Relaxed structures from a DFT study of interstitial W in C (Fd-3m); neutral

They can include metastable forms, forms that only their symmetry keeps from distorting, and reference structures, such as a clean host or a free molecule. Many lattices were held, and may come from another functional.

A supercell with the defect (64 C and 1 W atoms), relaxed in r2SCAN:
65
Lattice="0 0 7.1222 0 -7.1222 0 7.1222 0 0" pbc="T T T"
C 0.617 -6.849 0.176
C 4.03 -6.662 0.428
C 2.236 -4.898 0.443
C 0.43 -3.14 0.428
C 2.244 -1.354 0.441
C 5.788 -1.346 0.443
C 3.98 -3.089 0.484
C 5.593 -4.703 1.138
C 3.126 -5.76 1.333
C 1.373 -3.953 1.348
C 3.097 -2.207 1.34
C 6.65 -2.235 1.333
C 1.367 -0.477 1.282
C 4.843 -0.483 1.348
W 6.807 -5.916 1.486
C 4.712 -3.822 1.572
C 2.233 -6.656 2.208
C 2.234 -3.071 2.227
C 0.424 -1.343 2.208
C 3.962 -1.343 2.227
C 3.911 -4.858 2.324
C 5.748 -3.02 2.324
C 5.546 -6.877 2.433
C 0.645 -4.655 2.433
C 1.326 -2.203 3.114
C 3.094 -0.435 3.114
C 4.82 -5.799 3.182
C 1.395 -5.738 3.165
C 3.072 -3.986 3.171
C 6.689 -3.929 3.182
C 4.877 -2.181 3.171
C 6.629 -0.504 3.165
C 0.445 -6.677 3.992
C 3.967 -6.678 4.041
C 5.785 -4.895 4.008
C 0.447 -3.077 4.041
C 3.993 -3.102 4.029
C 2.218 -1.327 4
C 2.254 -4.887 4.051
C 5.777 -1.364 4.051
C 3.119 -5.784 4.899
C 6.691 -5.801 4.852
C 1.372 -3.999 4.883
C 4.891 -4 4.888
C 3.112 -2.222 4.913
C 6.675 -2.228 4.899
C 1.341 -0.45 4.88
C 4.89 -0.482 4.883
C 5.783 -6.744 5.696
C 0.512 -4.892 5.696
C 2.267 -6.676 5.751
C 4.001 -4.911 5.753
C 2.239 -3.123 5.798
C 5.801 -3.11 5.753
C 0.444 -1.377 5.751
C 4.013 -1.349 5.798
C 4.896 -5.857 6.5
C 6.747 -4.005 6.5
C 1.394 -5.802 6.596
C 6.692 -0.504 6.596
C 3.136 -4.016 6.693
C 1.337 -2.242 6.673
C 4.907 -2.246 6.693
C 3.132 -0.447 6.673
C 5.936 -5.046 7.057

A supercell with the defect (216 C and 1 W atoms), relaxed in r2SCAN:
217
Lattice="0 0 10.6834 0 -10.6834 0 10.6834 0 0" pbc="T T T"
C 0.62 -10.414 0.168
C 4.014 -10.239 0.439
C 7.585 -10.225 0.429
C 2.237 -8.461 0.436
C 0.431 -6.696 0.429
C 4.01 -6.671 0.447
C 2.226 -4.896 0.443
C 0.445 -3.125 0.439
C 4.01 -3.121 0.445
C 7.56 -3.121 0.447
C 2.261 -1.372 0.429
C 5.785 -1.337 0.443
C 9.35 -1.348 0.436
C 5.789 -8.453 0.451
C 7.529 -6.64 0.489
C 5.772 -4.883 0.456
C 9.343 -4.9 0.451
C 9.145 -8.256 1.133
C 3.123 -9.342 1.329
C 6.677 -9.324 1.347
C 4.893 -7.559 1.342
C 3.133 -5.762 1.339
C 10.213 -5.788 1.347
C 1.332 -4.008 1.334
C 4.888 -3.999 1.34
C 8.448 -4.004 1.342
C 3.128 -2.239 1.328
C 6.651 -2.244 1.339
C 10.231 -2.234 1.329
C 1.377 -0.487 1.28
C 4.897 -0.443 1.334
C 1.38 -7.511 1.35
C 6.641 -5.752 1.351
C 8.4 -0.491 1.35
W 10.362 -9.473 1.485
C 8.265 -7.375 1.588
C 2.235 -10.222 2.214
C 5.784 -10.235 2.229
C 4.008 -8.45 2.229
C 5.759 -6.659 2.249
C 2.264 -6.63 2.226
C 0.44 -4.894 2.229
C 4.005 -4.878 2.23
C 7.549 -4.87 2.249
C 2.223 -3.115 2.223
C 5.767 -3.116 2.23
C 9.339 -3.118 2.229
C 7.519 -1.375 2.226
C 0.428 -1.346 2.214
C 4.004 -1.333 2.223
C 7.458 -8.419 2.344
C 9.308 -6.569 2.344
C 9.1 -10.437 2.446
C 0.643 -8.211 2.446
C 4.888 -9.342 3.124
C 3.131 -7.551 3.127
C 1.339 -5.763 3.129
C 4.883 -5.77 3.129
C 3.111 -3.996 3.119
C 6.659 -3.994 3.129
C 10.231 -3.999 3.124
C 1.329 -2.222 3.111
C 4.885 -2.222 3.119
C 8.44 -2.242 3.127
C 6.652 -0.45 3.129
C 3.111 -0.44 3.111
C 8.368 -9.356 3.207
C 1.394 -9.299 3.184
C 6.603 -7.55 3.192
C 10.245 -7.478 3.207
C 8.439 -5.714 3.192
C 10.188 -0.505 3.184
C 0.434 -10.228 4.027
C 4.004 -10.235 4.008
C 5.745 -8.448 4.05
C 9.336 -8.447 4.04
C 4.004 -6.664 4.019
C 7.542 -6.653 4.049
C 2.226 -4.882 4.012
C 5.776 -4.887 4.018
C 9.337 -4.856 4.05
C 0.441 -3.115 4.008
C 3.999 -3.11 4.008
C 7.553 -3.115 4.019
C 2.219 -1.33 3.998
C 5.771 -1.337 4.012
C 7.51 -10.239 4.071
C 2.273 -8.445 4.058
C 0.445 -6.621 4.071
C 9.334 -1.384 4.058
C 3.139 -9.341 4.918
C 6.639 -9.348 4.934
C 10.231 -9.342 4.911
C 4.879 -7.559 4.921
C 8.444 -7.555 4.919
C 1.347 -7.548 4.924
C 3.114 -5.777 4.903
C 6.662 -5.773 4.922
C 10.238 -5.75 4.934
C 1.335 -3.998 4.899
C 4.889 -4 4.904
C 8.449 -3.99 4.921
C 3.111 -2.222 4.894
C 6.666 -2.225 4.903
C 10.23 -2.25 4.918
C 8.437 -0.458 4.924
C 1.335 -0.446 4.894
C 4.887 -0.446 4.899
C 2.235 -10.239 5.781
C 5.768 -10.24 5.801
C 9.341 -10.246 5.79
C 0.452 -8.452 5.79
C 4.014 -8.454 5.803
C 7.553 -8.455 5.799
C 2.236 -6.666 5.798
C 5.777 -6.67 5.802
C 9.345 -6.664 5.799
C 0.446 -4.879 5.801
C 4.004 -4.892 5.793
C 7.559 -4.888 5.802
C 2.226 -3.114 5.784
C 5.781 -3.115 5.793
C 9.343 -3.125 5.803
C 0.445 -1.346 5.781
C 4.003 -1.337 5.784
C 7.555 -1.346 5.798
C 1.35 -9.351 6.66
C 8.451 -9.352 6.671
C 4.895 -9.348 6.68
C 3.132 -7.563 6.675
C 6.669 -7.563 6.683
C 10.242 -7.562 6.671
C 1.342 -5.776 6.677
C 4.894 -5.782 6.689
C 8.452 -5.78 6.683
C 3.116 -4.004 6.679
C 6.671 -4.005 6.689
C 10.238 -4.006 6.68
C 1.339 -2.233 6.67
C 4.893 -2.227 6.679
C 8.452 -2.243 6.675
C 6.665 -0.453 6.677
C 10.24 -0.461 6.66
C 3.122 -0.449 6.67
C 0.461 -10.255 7.53
C 7.559 -10.252 7.549
C 2.258 -8.457 7.537
C 9.352 -8.463 7.543
C 0.458 -6.67 7.549
C 9.346 -1.369 7.537
C 4.021 -10.241 7.555
C 5.779 -8.46 7.562
C 4.012 -6.675 7.575
C 7.563 -6.674 7.563
C 2.23 -4.897 7.569
C 5.786 -4.897 7.577
C 9.349 -4.89 7.562
C 0.447 -3.132 7.555
C 4.008 -3.119 7.568
C 7.564 -3.123 7.575
C 2.235 -1.346 7.552
C 5.786 -1.341 7.569
C 3.151 -9.353 8.426
C 10.261 -9.372 8.391
C 6.659 -9.35 8.432
C 1.382 -7.569 8.4
C 8.455 -7.565 8.428
C 10.239 -5.77 8.432
C 10.242 -2.262 8.426
C 1.352 -0.463 8.423
C 8.458 -0.493 8.4
C 4.904 -7.567 8.463
C 3.122 -5.785 8.46
C 6.68 -5.791 8.466
C 1.339 -4.013 8.454
C 4.898 -4.009 8.462
C 8.456 -4.015 8.463
C 3.121 -2.232 8.453
C 6.675 -2.233 8.46
C 4.902 -0.45 8.454
C 9.349 -10.315 9.232
C 0.52 -8.46 9.232
C 2.284 -10.245 9.288
C 5.788 -10.239 9.342
C 4.018 -8.459 9.344
C 7.551 -8.473 9.292
C 2.234 -6.68 9.338
C 9.362 -6.662 9.292
C 0.445 -4.899 9.342
C 2.233 -3.129 9.34
C 9.348 -3.129 9.344
C 0.451 -1.395 9.288
C 4.018 -1.344 9.34
C 7.569 -1.345 9.338
C 5.797 -6.681 9.357
C 4.01 -4.9 9.35
C 7.57 -4.907 9.357
C 5.789 -3.121 9.35
C 8.452 -9.425 10.044
C 10.314 -7.563 10.044
C 1.403 -9.368 10.138
C 10.257 -0.514 10.138
C 4.903 -9.347 10.238
C 3.123 -7.566 10.234
C 1.332 -5.791 10.235
C 4.9 -5.786 10.243
C 3.119 -4.011 10.236
C 6.675 -4.011 10.243
C 10.236 -4.014 10.238
C 1.343 -2.25 10.22
C 4.9 -2.23 10.236
C 8.455 -2.234 10.234
C 3.139 -0.454 10.22
C 6.68 -0.443 10.235
C 6.689 -7.576 10.253
C 8.465 -5.8 10.253
C 9.489 -8.6 10.608

A supercell with the defect (64 C and 1 W atoms), relaxed in HSE06 with r2SCAN's correction to the forces for the k-mesh:
65
Lattice="0 0 7.0868 0 -7.0868 0 7.0868 0 0" pbc="T T T"
C 0.612 -6.817 0.177
C 4.006 -6.628 0.43
C 2.22 -4.872 0.444
C 0.423 -3.124 0.43
C 2.229 -1.347 0.443
C 5.754 -1.338 0.444
C 3.955 -3.073 0.484
C 5.561 -4.679 1.143
C 3.105 -5.729 1.332
C 1.361 -3.931 1.345
C 3.076 -2.194 1.338
C 6.611 -2.223 1.332
C 1.355 -0.473 1.284
C 4.813 -0.479 1.345
W 6.772 -5.89 1.487
C 4.679 -3.798 1.571
C 2.217 -6.623 2.201
C 2.219 -3.056 2.22
C 0.418 -1.335 2.201
C 3.938 -1.337 2.22
C 3.888 -4.835 2.316
C 5.717 -3.006 2.316
C 5.511 -6.845 2.428
C 0.64 -4.629 2.428
C 1.313 -2.191 3.104
C 3.073 -0.431 3.104
C 4.789 -5.766 3.172
C 1.383 -5.709 3.157
C 3.049 -3.964 3.161
C 6.648 -3.907 3.172
C 4.846 -2.167 3.161
C 6.591 -0.501 3.157
C 0.439 -6.644 3.977
C 3.943 -6.645 4.025
C 2.239 -4.861 4.036
C 5.752 -4.87 3.992
C 0.44 -3.061 4.025
C 3.968 -3.086 4.012
C 5.743 -1.357 4.036
C 2.203 -1.321 3.985
C 6.65 -5.769 4.836
C 3.097 -5.753 4.881
C 1.359 -3.976 4.864
C 4.86 -3.978 4.87
C 3.09 -2.208 4.894
C 6.635 -2.215 4.881
C 4.858 -0.477 4.864
C 1.327 -0.446 4.862
C 5.75 -6.709 5.672
C 2.251 -6.642 5.726
C 0.504 -4.868 5.672
C 3.976 -4.884 5.729
C 5.766 -3.094 5.729
C 0.438 -1.369 5.726
C 2.223 -3.107 5.774
C 3.988 -1.341 5.774
C 4.862 -5.827 6.475
C 6.709 -3.98 6.475
C 1.382 -5.768 6.568
C 1.324 -2.227 6.646
C 6.65 -0.5 6.568
C 3.109 -0.442 6.646
C 3.114 -3.993 6.664
C 4.875 -2.232 6.664
C 5.905 -5.023 7.026

A supercell with the defect (64 C and 1 W atoms), relaxed in PBEsol with r2SCAN's correction to the forces for the k-mesh:
65
Lattice="0 0 7.1099 0 -7.1099 0 7.1099 0 0" pbc="T T T"
C 0.619 -6.844 0.173
C 4.019 -6.649 0.431
C 2.226 -4.888 0.446
C 0.424 -3.134 0.431
C 2.237 -1.352 0.443
C 5.773 -1.342 0.446
C 3.968 -3.083 0.484
C 5.58 -4.695 1.152
C 3.115 -5.748 1.336
C 1.365 -3.944 1.348
C 3.086 -2.201 1.343
C 6.633 -2.23 1.336
C 1.36 -0.475 1.288
C 4.829 -0.48 1.348
W 6.802 -5.918 1.495
C 4.693 -3.808 1.575
C 2.225 -6.644 2.208
C 2.226 -3.066 2.227
C 0.419 -1.34 2.208
C 3.95 -1.341 2.227
C 3.899 -4.851 2.323
C 5.736 -3.014 2.323
C 5.526 -6.87 2.439
C 0.645 -4.641 2.439
C 1.317 -2.198 3.114
C 3.083 -0.432 3.114
C 4.805 -5.784 3.181
C 1.387 -5.729 3.167
C 3.059 -3.976 3.172
C 6.669 -3.921 3.181
C 4.861 -2.174 3.172
C 6.613 -0.502 3.167
C 0.44 -6.665 3.99
C 3.955 -6.667 4.038
C 2.247 -4.877 4.05
C 5.77 -4.886 4.004
C 0.442 -3.071 4.038
C 3.981 -3.096 4.026
C 5.762 -1.362 4.05
C 2.21 -1.325 3.998
C 3.108 -5.772 4.897
C 6.672 -5.787 4.851
C 1.363 -3.988 4.88
C 4.876 -3.991 4.886
C 3.1 -2.215 4.91
C 6.657 -2.223 4.897
C 4.873 -0.479 4.88
C 1.332 -0.447 4.878
C 2.259 -6.665 5.744
C 5.769 -6.731 5.691
C 0.506 -4.884 5.691
C 3.989 -4.9 5.748
C 5.785 -3.104 5.748
C 0.439 -1.375 5.744
C 2.23 -3.117 5.792
C 4.001 -1.345 5.792
C 4.877 -5.846 6.497
C 6.731 -3.992 6.497
C 1.386 -5.787 6.59
C 6.672 -0.501 6.59
C 3.124 -4.006 6.686
C 1.328 -2.235 6.667
C 4.891 -2.239 6.686
C 3.12 -0.443 6.667
C 5.926 -5.041 7.049
